Relaxed structures: Ti6PdIn

In Ti6PdIn, every In atom was replaced by Cd or Sn. Each began in the structure of Ti6PdIn, and the atoms and the lattice relaxed within its symmetry.

Ti6PdIn (Pm-3), relaxed in SCAN+rVV10 (VASP):
{"group": "Pm-3", "cell": {"a": 5.105}, "sites": [["In", "1b", 0.5, 0.5, 0.5], ["Pd", "1a", 0, 0, 0], ["Ti", "6f", 0, 0.5, 0.2417]]}

Ti6PdIn (Pm-3), relaxed in HISS (our DFT code):
{"group": "Pm-3", "cell": {"a": 5.117}, "sites": [["In", "1b", 0.5, 0.5, 0.5], ["Pd", "1a", 0, 0, 0], ["Ti", "6f", 0, 0.5, 0.2416]]}

Ti6PdCd (Pm-3), relaxed in PBEsol (our DFT code):
{"group": "Pm-3", "cell": {"a": 5.066}, "sites": [["Cd", "1b", 0.5, 0.5, 0.5], ["Pd", "1a", 0, 0, 0], ["Ti", "6f", 0, 0.5, 0.2436]]}

Ti6PdCd (Pm-3), relaxed in rVV10 (VASP):
{"group": "Pm-3", "cell": {"a": 5.154}, "sites": [["Cd", "1b", 0.5, 0.5, 0.5], ["Pd", "1a", 0, 0, 0], ["Ti", "6f", 0, 0.5, 0.2444]]}

Ti6PdCd (Pm-3), relaxed in SCAN+rVV10 (VASP):
{"group": "Pm-3", "cell": {"a": 5.089}, "sites": [["Cd", "1b", 0.5, 0.5, 0.5], ["Pd", "1a", 0, 0, 0], ["Ti", "6f", 0, 0.5, 0.2431]]}

Ti6PdCd (Pm-3), relaxed in HISS (our DFT code):
{"group": "Pm-3", "cell": {"a": 5.098}, "sites": [["Cd", "1b", 0.5, 0.5, 0.5], ["Pd", "1a", 0, 0, 0], ["Ti", "6f", 0, 0.5, 0.242]]}

Ti6PdCd (Pm-3), relaxed in HSE06 (our DFT code):
{"group": "Pm-3", "cell": {"a": 5.107}, "sites": [["Cd", "1b", 0.5, 0.5, 0.5], ["Pd", "1a", 0, 0, 0], ["Ti", "6f", 0, 0.5, 0.2423]]}

Ti6PdSn (Pm-3), relaxed in rVV10 (VASP):
{"group": "Pm-3", "cell": {"a": 5.165}, "sites": [["Pd", "1a", 0, 0, 0], ["Sn", "1b", 0.5, 0.5, 0.5], ["Ti", "6f", 0, 0.5, 0.2428]]}

Ti6PdSn (Pm-3), relaxed in SCAN+rVV10 (VASP):
{"group": "Pm-3", "cell": {"a": 5.102}, "sites": [["Pd", "1a", 0, 0, 0], ["Sn", "1b", 0.5, 0.5, 0.5], ["Ti", "6f", 0, 0.5, 0.2407]]}

Ti6PdSn (Pm-3), relaxed in r2SCAN+SOC (our DFT code):
{"group": "Pm-3", "cell": {"a": 5.13}, "sites": [["Pd", "1a", 0, 0, 0], ["Sn", "1b", 0.5, 0.5, 0.5], ["Ti", "6f", 0, 0.5, 0.2411]]}

Ti6PdSn (Pm-3), relaxed in HISS (our DFT code):
{"group": "Pm-3", "cell": {"a": 5.113}, "sites": [["Pd", "1a", 0, 0, 0], ["Sn", "1b", 0.5, 0.5, 0.5], ["Ti", "6f", 0, 0.5, 0.2414]]}

Ti6PdSn (Pm-3), relaxed in HSE06 (our DFT code):
{"group": "Pm-3", "cell": {"a": 5.125}, "sites": [["Pd", "1a", 0, 0, 0], ["Sn", "1b", 0.5, 0.5, 0.5], ["Ti", "6f", 0, 0.5, 0.2409]]}
